Relaxed structures: MgNi2O4

In MgNi2O4, one Mg atom in 4 was replaced by Ga, Ag or In. All runs used one cell of 28 atoms, in which the atoms and the lattice relaxed.

MgNi2O4 (I41/a), spin-polarized, relaxed in PBE (VASP):
{"group": "I4_1/a", "origin": 2, "cell": {"a": 5.919, "c": 8.157}, "sites": [["Mg", "4a", 0, 0.25, 0.125], ["Ni", "8d", 0, 0, 0.5], ["O", "16f", 0.0264, 0.0221, 0.7335]]}

Ga substituting for Mg in MgNi2O4 (I41/a), 1 in 4, spin-polarized, relaxed in PBE (VASP):
{"group": "P-4", "cell": {"a": 5.822, "c": 8.414}, "sites": [["Ga", "1c", 0.5, 0.5, 0], ["Mg", "1b", 0, 0, 0.5], ["Mg", "2g", 0, 0.5, 0.2488], ["Ni", "4h", 0.0015, 0.751, 0.878], ["Ni", "4h", 0.2517, 0.4998, 0.6261], ["O", "4h", 0.0042, 0.2764, 0.6442], ["O", "4h", 0.0112, 0.7746, 0.1099], ["O", "4h", 0.234, 0.5093, 0.87], ["O", "4h", 0.2756, 0.4958, 0.3878]]}

Ag substituting for Mg in MgNi2O4 (I41/a), 1 in 4, spin-polarized, relaxed in PBE (VASP):
{"group": "P-4", "cell": {"a": 5.937, "c": 8.262}, "sites": [["Ag", "1c", 0.5, 0.5, 0], ["Mg", "1b", 0, 0, 0.5], ["Mg", "2g", 0, 0.5, 0.247], ["Ni", "4h", 0.0025, 0.2477, 0.8706], ["Ni", "4h", 0.2473, 0.5008, 0.6205], ["O", "4h", 0.0157, 0.7756, 0.1087], ["O", "4h", 0.0215, 0.2735, 0.635], ["O", "4h", 0.209, 0.519, 0.847], ["O", "4h", 0.2749, 0.4793, 0.3895]]}

In substituting for Mg in MgNi2O4 (I41/a), 1 in 4, spin-polarized, relaxed in PBE (VASP):
{"group": "P-4", "cell": {"a": 5.963, "c": 8.254}, "sites": [["In", "1c", 0.5, 0.5, 0], ["Mg", "1b", 0, 0, 0.5], ["Mg", "2g", 0, 0.5, 0.2521], ["Ni", "4h", 0.0014, 0.2452, 0.8728], ["Ni", "4h", 0.2488, 0.4995, 0.6209], ["O", "4h", 0.0194, 0.7712, 0.1089], ["O", "4h", 0.0221, 0.2737, 0.6375], ["O", "4h", 0.2184, 0.5201, 0.8533], ["O", "4h", 0.2752, 0.4773, 0.3892]]}
